Crystal record: CoHfTa2O8 (P2)

The starting structure is that of ZnZrNb2O8 (P2), with Zn replaced by Co, Zr replaced by Hf, and Nb replaced by Ta.

Method
VASP relaxed the atoms and the lattice in PBE+U, with PBE PAW potentials (O, Co, Hf_pv, Ta_pv), a 520 eV cutoff, Gaussian smearing of 0.05 eV, U = 3.32 eV on Co d and 5×4×5 k-points along the computed cell's own vectors. r2SCAN was run once at that geometry, with no U, from the same starting spins. The spins are collinear and spin–orbit coupling is left out, so no moment has an orbital part. An atom's moment is the part within a sphere round it, so the atoms' moments needn't add up to the cell's. In a test, such moments on V to Ni lay typically 0.2 to 0.4 μB from measured ordered moments. In a test, a search of spin orders like the one below ended with antiparallel spins for three in four known antiferromagnets, and with parallel ones for seven in eight ferromagnets.

Computing times, on virtual CPUs of a shared server
Method | k-points | Work | Runs | Total CPU time
PBE+U (VASP) | 5×4×5 | 1 cell of 12 atoms, relaxed | 6 | 4.5 h
r2SCAN (VASP) | 5×4×5 | 1 cell of 12 atoms, fixed geometry | 1 | 19 min
A total includes any relaxation, mostly from another method's geometry, and further runs for band edges, spin states, other properties or references, whose cells and meshes can differ.

The PBE+U formation energy is against the pure elements, each relaxed by the same method but with no U on Co. It includes the fitted corrections of Wang et al. (2021) that the Materials Project uses: −0.687 eV for each O and −1.638 eV for each Co. In a test on known compounds, such values lay typically 0.05 eV per atom from measured enthalpies, and over 0.18 in one case of ten. It doesn't show whether the crystal is stable against other compounds.

Structure
The crystal is monoclinic, P2 (No. 3), with a = 4.792 Å, b = 5.781 Å, c = 5.148 Å, β = 90.8°. These and the sites are of the conventional cell, and the computed one has 12 atoms.

Element | Site | Position | Spin moment in PBE+U (μB) | Spin moment in r2SCAN (μB)
O | 2e | 0.2232, 0.8832, 0.6760 | 0.00 | 0.00
O | 2e | 0.2130, 0.1071, 0.1811 | 0.02 | 0.03
O | 2e | 0.2642, 0.6245, 0.1597 | 0.03 | 0.03
O | 2e | 0.2663, 0.3809, 0.6509 | 0.02 | 0.03
Co | 1c | 1/2, 0.3353, 0 | 2.74 | 2.71
Hf | 1d | 1/2, 0.6610, 1/2 | 0.00 | 0.00
Ta | 1a | 0, 0.8362, 0 | 0.02 | 0.02
Ta | 1b | 0, 0.1761, 1/2 | 0.02 | 0.02

Results
Net spin moment of the 12-atom cell: PBE+U gives 3.00 μB, r2SCAN gives 3.00 μB
Formation energy: PBE+U gives −3.193 eV/atom
Volume: PBE+U gives 11.88 Å³ per atom

In PBE+U the state given has parallel spins, and a gap at the computed k-points. Its spins started with sizes of 4 μB on Co. The crystal was first relaxed from a start with parallel spins, and two other patterns of signs were then tried at that geometry. The first state is the one given. The nearest other had antiparallel spins that cancel, and lay within 1 meV per atom of Co of it, above or below. So small a difference leaves the true order open. The relaxation kept the symmetry of the atoms and their starting spins. Any distortions of under 0.02 Å were then averaged out.